Relaxed structures: GeSi8C

The amount of Sn in GeSi8C was varied, by putting it in place of one Si atom (site 5 of 8) in cells of 60, 40 and 20 atoms. In each cell the atoms and the lattice relaxed.

GeSi8C (Cm), relaxed in r2SCAN+rVV10:
{"group": "Cm", "cell": {"a": 19.336, "b": 3.69, "c": 5.222, "beta": 105.63}, "sites": [["C", "2a", 0.4006, 0.5, 0.1611], ["Ge", "2a", 0.3078, 0, 0.5607], ["Si", "2a", 0.0918, 0, 0.3402], ["Si", "2a", 0.1005, 0.5, 0.0836], ["Si", "2a", 0.1981, 0, 0.6818], ["Si", "2a", 0.207, 0.5, 0.9547], ["Si", "2a", 0.3167, 0.5, 0.2897], ["Si", "2a", 0.4016, 0, 0.967], ["Si", "2a", 0.4831, 0.5, 0.4648], ["Si", "2a", 0.4928, 0, 0.7464]]}

GeSi8C (Cm), relaxed in HSE06:
{"group": "Cm", "cell": {"a": 19.345, "b": 3.689, "c": 5.231, "beta": 105.66}, "sites": [["C", "2a", 0.0993, 0, 0.8382], ["Ge", "2a", 0.1925, 0.5, 0.44], ["Si", "2a", 0.0069, 0.5, 0.2533], ["Si", "2a", 0.0169, 0, 0.5349], ["Si", "2a", 0.0984, 0.5, 0.0338], ["Si", "2a", 0.1832, 0, 0.7103], ["Si", "2a", 0.293, 0, 0.0461], ["Si", "2a", 0.3022, 0.5, 0.3173], ["Si", "2a", 0.3994, 0, 0.9154], ["Si", "2a", 0.4082, 0.5, 0.6605]]}

GeSi8C (Cm), relaxed in HISS+SOC:
{"group": "Cm", "cell": {"a": 19.276, "b": 3.673, "c": 5.215, "beta": 105.67}, "sites": [["C", "2a", 0.4006, 0.5, 0.162], ["Ge", "2a", 0.3075, 0, 0.5599], ["Si", "2a", 0.092, 0, 0.3397], ["Si", "2a", 0.1006, 0.5, 0.0845], ["Si", "2a", 0.198, 0, 0.6828], ["Si", "2a", 0.207, 0.5, 0.9538], ["Si", "2a", 0.3167, 0.5, 0.2903], ["Si", "2a", 0.4014, 0, 0.9654], ["Si", "2a", 0.4832, 0.5, 0.4649], ["Si", "2a", 0.4931, 0, 0.7467]]}

Sn substituting for Si (site 5 of 8) in GeSi8C (Cm), 2.08% Sn, relaxed in r2SCAN:
60
Lattice="2.865 0 -10.11 0 -11.1296 0 -9.7087 -5.5648 -0.0111" pbc="T T T"
Si 0.854 -11.157 -9.36
Si 0.854 -7.392 -9.36
Si -5.155 -14.839 -9.299
Si -5.15 -11.108 -9.31
Si -5.15 -7.442 -9.31
Si 0.847 -3.71 -9.319
Si -1.377 -11.13 -8.654
Si -1.377 -7.42 -8.654
Si -1.391 -3.71 -8.659
C -5.398 -12.937 -8.329
C -5.443 -9.275 -8.303
C -5.398 -5.612 -8.329
Si -7.203 -12.868 -7.701
Si -7.203 -5.681 -7.701
Si -7.239 -9.275 -7.6
Si -1.926 -12.985 -7.377
Si -1.967 -9.275 -7.39
Si -1.926 -5.564 -7.377
Si -4.227 -12.975 -6.808
Si -4.246 -9.275 -6.807
Si -4.227 -5.574 -6.808
Sn -7.854 -14.839 -6.287
Si -7.79 -11.117 -6.279
Si -7.79 -7.432 -6.279
Si -0.343 -5.571 -5.651
Si -0.343 -1.848 -5.651
Si -0.552 -9.275 -5.562
Ge -4.467 -3.71 -5.354
Ge -4.459 -11.13 -5.341
Ge -4.459 -7.419 -5.341
Si -0.564 -3.71 -4.277
Si -0.604 -11.159 -4.231
Si -6.591 -11.13 -4.232
Si -6.591 -7.419 -4.232
Si -0.604 -7.39 -4.231
Si -6.544 -14.839 -4.125
Si -2.84 -11.154 -3.594
Si -2.84 -7.396 -3.594
Si -2.816 -3.71 -3.648
C -6.849 -12.969 -3.198
C -6.852 -9.275 -3.241
C -6.849 -5.58 -3.198
Si -8.653 -9.275 -2.555
Si -8.657 -12.98 -2.532
Si -8.657 -5.569 -2.532
Si -3.374 -13.014 -2.333
Si -3.344 -9.275 -2.333
Si -3.374 -5.535 -2.333
Si -5.634 -9.275 -1.752
Si -5.65 -12.978 -1.708
Si -5.65 -5.571 -1.708
Si -9.225 -14.839 -1.221
Si -9.228 -11.121 -1.227
Si -9.228 -7.429 -1.227
Si -1.776 -9.275 -0.593
Si -1.789 -5.541 -0.62
Si -1.789 -1.879 -0.62
Ge -5.872 -11.11 -0.276
Ge -5.872 -7.44 -0.276
Ge -5.893 -3.71 -0.27

Sn substituting for Si (site 5 of 8) in GeSi8C (Cm), 2.08% Sn, relaxed in PBEsol:
60
Lattice="2.854 0 -10.0807 0 -11.0869 0 -9.6965 -5.5434 -0.0182" pbc="T T T"
Si -5.163 -14.782 -9.254
Si -5.155 -11.063 -9.273
Si 0.857 -11.116 -9.335
Si -5.155 -7.416 -9.273
Si 0.857 -7.362 -9.335
Si 0.851 -3.696 -9.289
Si -1.375 -11.087 -8.636
Si -1.375 -7.392 -8.636
Si -1.391 -3.696 -8.645
C -5.394 -12.891 -8.322
C -5.443 -9.239 -8.294
C -5.394 -5.587 -8.322
Si -7.191 -12.818 -7.685
Si -7.191 -5.661 -7.685
Si -7.227 -9.239 -7.579
Si -1.94 -12.936 -7.361
Si -1.98 -9.239 -7.374
Si -1.94 -5.542 -7.361
Si -4.235 -12.927 -6.8
Si -4.254 -9.239 -6.798
Si -4.235 -5.552 -6.8
Sn -7.851 -14.782 -6.271
Si -7.774 -11.077 -6.257
Si -7.774 -7.401 -6.257
Si -0.346 -5.55 -5.646
Si -0.346 -1.841 -5.646
Si -0.566 -9.239 -5.544
Ge -4.467 -11.088 -5.327
Ge -4.467 -7.39 -5.327
Ge -4.474 -3.696 -5.341
Si -0.549 -3.696 -4.263
Si -6.591 -11.089 -4.204
Si -0.593 -11.121 -4.212
Si -6.591 -7.389 -4.204
Si -0.593 -7.357 -4.212
Si -6.544 -14.782 -4.104
Si -2.806 -3.696 -3.653
Si -2.834 -11.115 -3.592
Si -2.834 -7.363 -3.592
C -6.842 -12.917 -3.205
C -6.846 -9.239 -3.25
C -6.842 -5.561 -3.205
Si -8.635 -9.239 -2.551
Si -8.639 -12.93 -2.528
Si -8.639 -5.548 -2.528
Si -3.383 -12.97 -2.334
Si -3.35 -9.239 -2.335
Si -3.383 -5.508 -2.334
Si -5.635 -9.239 -1.762
Si -5.654 -12.928 -1.713
Si -5.654 -5.55 -1.713
Si -9.204 -14.782 -1.214
Si -9.21 -11.077 -1.222
Si -9.21 -7.401 -1.222
Si -1.774 -9.239 -0.603
Si -1.788 -5.517 -0.63
Si -1.788 -1.874 -0.63
Ge -5.871 -11.065 -0.277
Ge -5.871 -7.413 -0.277
Ge -5.9 -3.696 -0.271

Sn substituting for Si (site 5 of 8) in GeSi8C (Cm), 2.08% Sn, relaxed in HISS+SOC:
60
Lattice="2.8551 0 -10.0797 0 -11.0539 0 -9.6642 -5.5269 -0.008" pbc="T T T"
Si -5.129 -14.739 -9.28
Si 0.852 -11.083 -9.335
Si -5.113 -11.035 -9.286
Si -5.113 -7.388 -9.286
Si 0.852 -7.341 -9.335
Si 0.85 -3.685 -9.295
Si -1.372 -11.054 -8.621
Si -1.372 -7.369 -8.621
Si -1.382 -3.685 -8.627
C -5.373 -12.861 -8.297
C -5.417 -9.212 -8.274
C -5.373 -5.562 -8.297
Si -7.169 -12.79 -7.667
Si -7.169 -5.633 -7.667
Si -7.204 -9.212 -7.572
Si -1.914 -12.898 -7.357
Si -1.956 -9.212 -7.369
Si -1.914 -5.525 -7.357
Si -4.206 -12.888 -6.781
Si -4.225 -9.212 -6.784
Si -4.206 -5.535 -6.781
Sn -7.825 -14.739 -6.265
Si -7.752 -11.04 -6.263
Si -7.752 -7.383 -6.263
Si -0.342 -5.533 -5.628
Si -0.342 -1.836 -5.628
Si -0.55 -9.212 -5.539
Ge -4.43 -11.054 -5.324
Ge -4.43 -7.37 -5.324
Ge -4.435 -3.685 -5.331
Si -0.556 -3.685 -4.265
Si -6.552 -11.056 -4.229
Si -0.599 -11.082 -4.222
Si -6.552 -7.367 -4.229
Si -0.599 -7.341 -4.222
Si -6.512 -14.739 -4.129
Si -2.829 -11.077 -3.576
Si -2.829 -7.346 -3.576
Si -2.8 -3.685 -3.624
C -6.818 -12.886 -3.186
C -6.822 -9.212 -3.226
C -6.818 -5.537 -3.186
Si -8.619 -12.896 -2.523
Si -8.614 -9.212 -2.54
Si -8.619 -5.528 -2.523
Si -3.357 -12.923 -2.329
Si -3.331 -9.212 -2.327
Si -3.357 -5.5 -2.329
Si -5.626 -12.89 -1.7
Si -5.612 -9.212 -1.741
Si -5.626 -5.533 -1.7
Si -9.19 -14.739 -1.215
Si -9.187 -11.047 -1.221
Si -9.187 -7.376 -1.221
Si -1.775 -9.212 -0.584
Si -1.784 -5.505 -0.612
Si -1.784 -1.864 -0.612
Ge -5.838 -11.037 -0.276
Ge -5.838 -7.386 -0.276
Ge -5.862 -3.685 -0.268

Sn substituting for Si (site 5 of 8) in GeSi8C (Cm), 3.12% Sn, relaxed in r2SCAN:
40
Lattice="-1.4368 -7.4314 5.0663 1.4357 -7.4315 -5.0669 8.2886 1.8586 5.0751" pbc="T T T"
C 2.889 -7.479 -3.267
Si 1.08 -7.548 -2.644
Si 4.057 -7.442 -1.739
Si 0.49 -9.303 -1.217
Sn 0.428 -5.572 -1.224
Ge 3.832 -9.279 -0.265
Ge 3.826 -5.575 -0.276
Si 1.696 -13 0.823
Si 1.701 -9.269 0.821
Si 7.718 -5.603 0.756
Si 1.704 -1.881 0.819
Si 1.741 -5.573 0.939
Si 5.474 -5.57 1.442
Si 5.441 -9.263 1.487
Si 5.471 -1.863 1.457
C 1.452 -11.101 1.799
C 1.429 -7.435 1.871
C 1.412 -3.708 1.863
Si -0.357 -11.027 2.422
Si -0.384 -7.417 2.536
Si -0.396 -3.725 2.531
Si 4.93 -11.147 2.746
Si 4.909 -7.401 2.745
Si 4.887 -3.719 2.722
Si 4.91 -0.02 2.742
Si 2.63 -11.15 3.319
Si 2.615 -3.706 3.346
Si 2.627 -7.438 3.366
Si -0.945 -9.272 3.848
Si -0.947 -5.571 3.857
Si 6.513 -11.148 4.48
Si 6.504 -7.404 4.453
Si 6.504 -0.025 4.452
Si 6.307 -3.718 4.557
Ge 2.402 -9.314 4.795
Ge 2.392 -5.571 4.802
Si 6.277 -9.261 5.821
Si 6.251 -5.599 5.897
Si 6.242 -1.833 5.893
Si 4.01 -5.59 6.55

Sn substituting for Si (site 5 of 8) in GeSi8C (Cm), 3.12% Sn, relaxed in PBEsol:
40
Lattice="-1.4304 -7.3978 5.0432 1.4323 -7.4063 -5.0552 8.2794 1.8535 5.0647" pbc="T T T"
C 2.888 -7.442 -3.273
Si 1.089 -7.524 -2.64
Si 4.043 -7.411 -1.745
Si 0.495 -9.268 -1.21
Sn 0.421 -5.555 -1.224
Ge 3.823 -9.24 -0.267
Ge 3.81 -5.551 -0.279
Si 1.693 -12.947 0.828
Si 1.698 -9.232 0.834
Si 7.722 -5.584 0.755
Si 1.696 -1.872 0.837
Si 1.728 -5.55 0.945
Si 5.478 -5.549 1.424
Si 5.477 -1.855 1.449
Si 5.442 -9.222 1.477
C 1.452 -11.066 1.773
C 1.433 -7.41 1.848
C 1.414 -3.69 1.842
Si -0.346 -10.98 2.406
Si -0.366 -7.389 2.529
Si -0.38 -3.707 2.526
Si 4.919 -11.106 2.728
Si 4.892 -7.366 2.732
Si 4.877 -3.707 2.708
Si 4.891 -0.023 2.734
Si 2.622 -11.102 3.29
Si 2.619 -7.406 3.346
Si 2.609 -3.684 3.325
Si -0.935 -9.236 3.838
Si -0.936 -5.549 3.844
Si 6.496 -7.366 4.426
Si 6.494 -0.026 4.431
Si 6.508 -11.101 4.452
Si 6.287 -3.701 4.55
Ge 2.398 -9.276 4.777
Ge 2.386 -5.542 4.782
Si 6.285 -9.218 5.799
Si 6.26 -5.579 5.889
Si 6.246 -1.819 5.888
Si 4.019 -5.57 6.519

Sn substituting for Si (site 5 of 8) in GeSi8C (Cm), 3.12% Sn, relaxed in r2SCAN+rVV10:
40
Lattice="-1.4334 -7.4172 5.0584 1.433 -7.417 -5.0582 8.279 1.8544 5.069" pbc="T T T"
C 2.885 -7.461 -3.264
Si 1.079 -7.536 -2.639
Si 4.05 -7.429 -1.738
Si 0.486 -9.287 -1.216
Sn 0.425 -5.562 -1.224
Ge 3.83 -9.261 -0.266
Ge 3.819 -5.562 -0.281
Si 1.695 -12.976 0.82
Si 1.701 -9.251 0.822
Si 7.707 -5.593 0.759
Si 1.703 -1.876 0.821
Si 1.735 -5.564 0.939
Si 5.469 -5.561 1.438
Si 5.436 -9.245 1.487
Si 5.469 -1.859 1.456
C 1.451 -11.083 1.791
C 1.431 -7.424 1.867
C 1.415 -3.7 1.855
Si -0.355 -11.006 2.419
Si -0.377 -7.405 2.538
Si -0.388 -3.718 2.53
Si 4.925 -11.128 2.747
Si 4.902 -7.386 2.747
Si 4.881 -3.713 2.722
Si 4.903 -0.021 2.742
Si 2.626 -11.126 3.31
Si 2.613 -3.698 3.339
Si 2.624 -7.423 3.362
Si -0.946 -9.256 3.842
Si -0.948 -5.559 3.848
Si 6.494 -7.385 4.447
Si 6.494 -0.029 4.446
Si 6.505 -11.126 4.475
Si 6.295 -3.711 4.554
Ge 2.403 -9.295 4.787
Ge 2.394 -5.557 4.793
Si 6.273 -9.24 5.815
Si 6.245 -5.589 5.898
Si 6.235 -1.829 5.893
Si 4.01 -5.583 6.54

Sn substituting for Si (site 5 of 8) in GeSi8C (Cm), 6.25% Sn, relaxed in r2SCAN:
20
Lattice="-1.4441 -3.7368 5.0953 1.4438 -3.7375 -5.096 8.3207 1.8693 5.1009" pbc="T T T"
C 2.892 -3.763 -3.252
Si 1.075 -3.84 -2.654
Si 4.05 -3.733 -1.73
Si 0.504 -5.606 -1.228
Sn 0.427 -1.87 -1.228
Ge 3.874 -1.867 -0.269
Si 1.717 -5.61 0.83
Si 7.715 -1.866 0.789
Si 1.787 -1.866 0.914
Si 5.484 -1.856 1.488
C 1.48 -3.709 1.854
Si -0.347 -3.636 2.449
Si 4.865 -0.001 2.734
Si 4.964 -3.735 2.761
Si 2.661 -3.74 3.371
Si 6.548 -3.736 4.503
Si 6.314 0.001 4.531
Ge 2.412 -1.869 4.821
Si 6.277 -1.87 5.889
Si 4.031 -1.879 6.584

Sn substituting for Si (site 5 of 8) in GeSi8C (Cm), 6.25% Sn, relaxed in PBEsol:
20
Lattice="-1.4387 -3.7212 5.0769 1.4383 -3.7217 -5.0774 8.3103 1.8614 5.0882" pbc="T T T"
C 2.885 -3.736 -3.251
Si 1.08 -3.826 -2.645
Si 4.028 -3.715 -1.725
Si 0.517 -5.583 -1.214
Sn 0.42 -1.862 -1.218
Ge 3.861 -1.857 -0.261
Si 7.714 -1.854 0.795
Si 1.707 -5.586 0.853
Si 1.778 -1.857 0.928
Si 5.483 -1.847 1.482
C 1.485 -3.705 1.837
Si -0.331 -3.62 2.44
Si 4.842 0 2.723
Si 4.953 -3.72 2.752
Si 2.655 -3.726 3.353
Si 6.547 -3.721 4.48
Si 6.292 0.001 4.516
Ge 2.4 -1.863 4.808
Si 6.284 -1.865 5.877
Si 4.037 -1.873 6.556

Sn substituting for Si (site 5 of 8) in GeSi8C (Cm), 6.25% Sn, relaxed in r2SCAN+rVV10:
20
Lattice="-1.4411 -3.7281 5.0846 1.4407 -3.7287 -5.0852 8.3097 1.865 5.092" pbc="T T T"
C 2.887 -3.751 -3.248
Si 1.074 -3.831 -2.649
Si 4.041 -3.724 -1.725
Si 0.505 -5.593 -1.223
Sn 0.425 -1.866 -1.224
Ge 3.868 -1.862 -0.266
Si 1.714 -5.596 0.832
Si 7.706 -1.86 0.791
Si 1.784 -1.862 0.914
Si 5.477 -1.852 1.485
C 1.48 -3.704 1.847
Si -0.343 -3.628 2.444
Si 4.854 -0.001 2.729
Si 4.956 -3.727 2.757
Si 2.657 -3.731 3.365
Si 6.541 -3.728 4.492
Si 6.303 0.001 4.522
Ge 2.408 -1.865 4.813
Si 6.271 -1.866 5.88
Si 4.028 -1.875 6.569

Sn substituting for Si (site 5 of 8) in GeSi8C (Cm), 6.25% Sn, relaxed in HSE06:
20
Lattice="-1.4465 -3.7254 5.1015 1.4456 -3.7264 -5.1025 8.309 1.8646 5.1005" pbc="T T T"
C 2.886 -3.738 -3.255
Si 1.068 -3.818 -2.645
Si 4.043 -3.718 -1.731
Si 0.506 -5.591 -1.248
Sn 0.406 -1.865 -1.232
Ge 3.88 -1.862 -0.266
Si 1.72 -5.592 0.807
Si 7.708 -1.855 0.783
Si 1.781 -1.857 0.893
Si 5.482 -1.844 1.5
C 1.476 -3.709 1.856
Si -0.352 -3.638 2.463
Si 4.855 0.003 2.735
Si 4.964 -3.724 2.756
Si 2.661 -3.735 3.371
Si 6.54 -3.726 4.506
Si 6.287 0.004 4.548
Ge 2.42 -1.866 4.821
Si 6.271 -1.867 5.885
Si 4.031 -1.876 6.596
